Relaxed structures: BaH2O7Br2

In BaH2O7Br2, one Br atom in 4 was replaced by S or I. All runs used one cell of 24 atoms, in which the atoms and the lattice relaxed.

BaH2O7Br2 (C2/c), relaxed in HSE06 (our DFT code):
{"group": "C2/c", "cell": {"a": 13.01, "b": 8.091, "c": 9.052, "beta": 131.74}, "sites": [["Ba", "4e", 0, 0.1412, 0.75], ["Br", "8f", 0.1898, 0.4741, 0.191], ["H", "8f", 0.0378, 0.2616, 0.3632], ["O", "4e", 0, 0.1921, 0.25], ["O", "8f", 0.1023, 0.3509, 0.6022], ["O", "8f", 0.1492, 0.0305, 0.1343], ["O", "8f", 0.187, 0.406, 0.0168]]}

BaH2O7Br2 (C2/c), relaxed in r2SCAN-L (VASP):
{"group": "C2/c", "cell": {"a": 12.905, "b": 7.881, "c": 9.087, "beta": 131.89}, "sites": [["Ba", "4e", 0, 0.1392, 0.75], ["Br", "8f", 0.1908, 0.471, 0.1908], ["H", "8f", 0.0371, 0.2726, 0.3641], ["O", "4e", 0, 0.2014, 0.25], ["O", "8f", 0.0986, 0.3454, 0.6029], ["O", "8f", 0.1437, 0.0338, 0.1309], ["O", "8f", 0.1888, 0.4079, 0.0112]]}

BaH2O7Br2 (C2/c), relaxed in HISS (our DFT code):
{"group": "C2/c", "cell": {"a": 12.847, "b": 8.014, "c": 8.957, "beta": 131.49}, "sites": [["Ba", "4e", 0, 0.1413, 0.75], ["Br", "8f", 0.1893, 0.4725, 0.1917], ["H", "8f", 0.0377, 0.2634, 0.3639], ["O", "4e", 0, 0.1945, 0.25], ["O", "8f", 0.1018, 0.3529, 0.6034], ["O", "8f", 0.1504, 0.0298, 0.135], ["O", "8f", 0.187, 0.4062, 0.0176]]}

S substituting for Br in BaH2O7Br2 (C2/c), 1 in 4, spin-polarized, relaxed in HSE06 (our DFT code):
24
Lattice="6.4932 -4.0732 0.0282 6.4565 4.0137 0.0046 0.4469 -4.0652 6.7626" pbc="T T T"
O 8.808 -0.707 0.192
O 7.266 1.131 0.722
H 5.166 -2.001 0.94
O 7.612 -3.826 0.953
S 7.973 -0.065 1.223
O 4.818 -2.55 1.658
Ba 11.485 -1.243 1.749
Br 2.166 -0.222 2.096
H 4.767 -2.006 2.457
O 8.714 0.174 2.463
O 9.278 -2.899 2.741
O 7.635 -4.852 3.293
O 5.767 0.735 3.559
O 4.153 -1.247 4.094
O 4.57 -4.291 4.293
H 8.613 -2.141 4.287
Br 11.245 -3.913 4.746
Ba 1.921 -2.914 5.085
O 8.411 -1.592 5.059
Br 5.613 -3.899 5.496
H 8.203 -2.165 5.807
O 5.793 -0.32 5.892
O 6.175 -5.341 6.058
O 4.608 -3.343 6.68

S substituting for Br in BaH2O7Br2 (C2/c), 1 in 4, spin-polarized, relaxed in PBEsol (our DFT code):
24
Lattice="6.3875 -4.0211 0.007 6.3334 3.9334 -0.0251 0.4216 -4.007 6.6938" pbc="T T T"
O 8.703 -0.705 0.099
O 7.156 1.159 0.658
O 7.453 -3.744 0.93
H 5.062 -1.952 0.872
S 7.84 -0.082 1.147
O 4.661 -2.499 1.591
Ba 11.279 -1.224 1.688
Br 2.127 -0.241 2.095
H 4.633 -1.96 2.418
O 8.58 0.128 2.414
O 9.18 -2.856 2.737
O 7.465 -4.804 3.291
O 5.708 0.716 3.464
O 4.059 -1.298 3.995
O 4.443 -4.28 4.242
H 8.47 -2.162 4.178
Br 11.042 -3.875 4.633
O 8.155 -1.612 4.936
Ba 1.881 -2.897 5.032
Br 5.504 -3.843 5.447
H 8.037 -2.181 5.73
O 5.693 -0.334 5.833
O 6.105 -5.295 6.031
O 4.472 -3.294 6.647

S substituting for Br in BaH2O7Br2 (C2/c), 1 in 4, spin-polarized, relaxed in r2SCAN (our DFT code):
24
Lattice="6.4083 -3.9938 0.0089 6.3885 3.9613 -0.021 0.4099 -4.0034 6.772" pbc="T T T"
O 8.723 -0.665 0.145
O 7.151 1.147 0.727
O 7.474 -3.738 0.932
H 5.102 -1.907 0.91
S 7.877 -0.06 1.202
O 4.698 -2.442 1.613
Ba 11.332 -1.193 1.706
Br 2.125 -0.236 2.096
H 4.692 -1.914 2.428
O 8.629 0.168 2.448
O 9.19 -2.824 2.706
O 7.497 -4.746 3.305
O 5.728 0.717 3.522
O 4.081 -1.251 4.101
O 4.464 -4.223 4.268
H 8.509 -2.153 4.274
Br 11.101 -3.813 4.712
O 8.296 -1.607 5.049
Ba 1.89 -2.872 5.094
Br 5.512 -3.803 5.476
H 8.081 -2.183 5.796
O 5.736 -0.299 5.896
O 6.111 -5.25 6.035
O 4.483 -3.283 6.679

S substituting for Br in BaH2O7Br2 (C2/c), 1 in 4, spin-polarized, relaxed in r2SCAN-L (VASP):
24
Lattice="6.411 -3.9621 0.0006 6.3936 3.9341 -0.0357 0.397 -3.9791 6.7606" pbc="T T T"
O 8.74 -0.652 0.115
O 7.153 1.159 0.706
O 7.458 -3.686 0.918
H 5.098 -1.881 0.881
S 7.882 -0.058 1.182
O 4.671 -2.411 1.586
Ba 11.342 -1.174 1.681
Br 2.124 -0.239 2.096
H 4.673 -1.887 2.413
O 8.641 0.179 2.43
O 9.22 -2.78 2.706
O 7.479 -4.708 3.318
O 5.752 0.71 3.48
O 4.064 -1.273 4.07
O 4.435 -4.219 4.25
H 8.516 -2.154 4.244
Br 11.103 -3.78 4.678
O 8.269 -1.608 5.019
Ba 1.889 -2.861 5.084
Br 5.504 -3.772 5.463
H 8.075 -2.185 5.78
O 5.747 -0.312 5.885
O 6.13 -5.234 6.032
O 4.454 -3.259 6.687

S substituting for Br in BaH2O7Br2 (C2/c), 1 in 4, spin-polarized, relaxed in HISS (our DFT code):
24
Lattice="6.4172 -4.0461 0.0359 6.3736 3.9753 0.0107 0.4524 -4.0341 6.72" pbc="T T T"
O 8.698 -0.713 0.197
O 7.163 1.102 0.729
H 5.116 -1.976 0.939
O 7.539 -3.813 0.961
S 7.872 -0.08 1.221
O 4.773 -2.518 1.658
Ba 11.346 -1.243 1.751
Br 2.155 -0.238 2.082
H 4.71 -1.981 2.454
O 8.604 0.154 2.452
O 9.184 -2.903 2.728
O 7.556 -4.823 3.275
O 5.694 0.73 3.553
O 4.095 -1.222 4.078
O 4.53 -4.253 4.278
H 8.517 -2.144 4.262
Br 11.103 -3.877 4.735
O 8.304 -1.604 5.031
Ba 1.905 -2.893 5.055
Br 5.562 -3.864 5.466
H 8.101 -2.168 5.779
O 5.713 -0.316 5.858
O 6.114 -5.293 6.019
O 4.566 -3.323 6.638

I substituting for Br in BaH2O7Br2 (C2/c), 1 in 4, relaxed in HSE06 (our DFT code):
24
Lattice="6.501 -3.9724 0.063 6.6169 4.1607 0.0813 0.4343 -4.0449 6.7444" pbc="T T T"
O 8.936 -0.721 0.213
H 5.079 -1.876 0.818
O 7.178 1.361 0.783
O 7.568 -3.616 1.069
O 4.755 -2.434 1.541
I 7.763 -0.198 1.471
Ba 11.527 -0.967 1.736
Br 2.148 -0.124 2.148
H 4.685 -1.895 2.341
O 8.932 0.359 2.704
O 9.243 -2.675 2.814
O 7.691 -4.688 3.406
O 5.85 0.83 3.429
O 4.291 -1.169 4.032
O 4.725 -4.253 4.288
H 8.828 -1.953 4.574
Br 11.389 -3.725 4.699
Ba 2.092 -2.868 5.117
O 8.813 -1.417 5.378
Br 5.727 -3.749 5.479
O 5.972 -0.207 5.779
O 6.357 -5.139 6.133
H 8.404 -1.943 6.087
O 4.672 -3.213 6.625

I substituting for Br in BaH2O7Br2 (C2/c), 1 in 4, relaxed in PBEsol (our DFT code):
24
Lattice="6.4177 -3.9254 0.0213 6.4722 4.0136 0.036 0.4118 -3.9542 6.6981" pbc="T T T"
O 8.828 -0.765 0.081
O 6.98 1.276 0.655
O 7.474 -3.625 0.926
H 5.062 -1.811 0.861
I 7.637 -0.279 1.37
O 4.945 -2.368 1.667
Ba 11.343 -1.006 1.668
Br 2.097 -0.149 2.121
H 4.634 -1.814 2.423
O 8.829 0.383 2.563
O 9.093 -2.599 2.73
O 7.482 -4.625 3.33
O 5.782 0.777 3.356
O 4.07 -1.154 3.951
O 4.586 -4.199 4.229
H 8.636 -2.037 4.417
Br 11.18 -3.68 4.6
Ba 2.012 -2.846 5.039
O 8.612 -1.497 5.241
Br 5.593 -3.709 5.452
O 5.836 -0.293 5.727
H 8.176 -2.021 5.963
O 6.227 -5.151 6.079
O 4.506 -3.202 6.617

I substituting for Br in BaH2O7Br2 (C2/c), 1 in 4, relaxed in r2SCAN (our DFT code):
24
Lattice="6.4578 -3.9561 0.0273 6.4986 4.022 0.0379 0.4247 -3.9782 6.777" pbc="T T T"
O 8.862 -0.764 0.122
O 7.058 1.276 0.742
H 5.037 -1.806 0.848
O 7.513 -3.648 0.965
I 7.684 -0.29 1.412
O 4.846 -2.375 1.611
Ba 11.411 -1.049 1.704
Br 2.112 -0.177 2.117
H 4.648 -1.825 2.386
O 8.866 0.309 2.63
O 9.19 -2.693 2.731
O 7.56 -4.663 3.349
O 5.814 0.769 3.455
O 4.158 -1.181 4.059
O 4.621 -4.202 4.278
H 8.684 -2.088 4.501
Br 11.263 -3.726 4.697
Ba 2.018 -2.848 5.103
O 8.643 -1.537 5.296
Br 5.628 -3.72 5.49
O 5.879 -0.271 5.823
H 8.243 -2.056 6.019
O 6.272 -5.147 6.097
O 4.562 -3.235 6.671

I substituting for Br in BaH2O7Br2 (C2/c), 1 in 4, relaxed in r2SCAN-L (VASP):
24
Lattice="6.4386 -3.9214 0.0269 6.4971 4.0148 0.0275 0.4099 -3.9644 6.769" pbc="T T T"
O 8.861 -0.743 0.117
O 7.054 1.312 0.737
H 5.022 -1.788 0.782
O 7.443 -3.568 0.986
I 7.668 -0.273 1.406
O 4.669 -2.34 1.509
Ba 11.376 -1.007 1.689
Br 2.097 -0.178 2.123
H 4.613 -1.808 2.328
O 8.846 0.307 2.646
O 9.193 -2.651 2.751
O 7.519 -4.631 3.382
O 5.827 0.781 3.419
O 4.155 -1.21 4.024
O 4.596 -4.178 4.259
H 8.692 -2.068 4.506
Br 11.241 -3.695 4.675
Ba 2.011 -2.846 5.11
O 8.676 -1.528 5.319
Br 5.619 -3.681 5.482
O 5.9 -0.286 5.81
H 8.254 -2.046 6.041
O 6.283 -5.129 6.1
O 4.533 -3.2 6.681

I substituting for Br in BaH2O7Br2 (C2/c), 1 in 4, relaxed in HISS (our DFT code):
24
Lattice="6.4243 -3.9479 0.0696 6.5262 4.1142 0.0918 0.4442 -4.0071 6.7017" pbc="T T T"
O 8.824 -0.73 0.227
H 5.019 -1.849 0.82
O 7.077 1.321 0.794
O 7.492 -3.603 1.074
O 4.717 -2.403 1.546
I 7.658 -0.224 1.477
Ba 11.384 -0.976 1.747
Br 2.134 -0.137 2.131
H 4.623 -1.871 2.343
O 8.817 0.335 2.695
O 9.147 -2.679 2.797
O 7.606 -4.658 3.385
O 5.779 0.812 3.427
O 4.224 -1.147 4.022
O 4.69 -4.211 4.273
H 8.722 -1.959 4.543
Br 11.244 -3.697 4.691
Ba 2.072 -2.844 5.085
O 8.703 -1.434 5.346
Br 5.679 -3.707 5.449
O 5.89 -0.208 5.749
O 6.303 -5.081 6.094
H 8.298 -1.951 6.056
O 4.632 -3.19 6.586
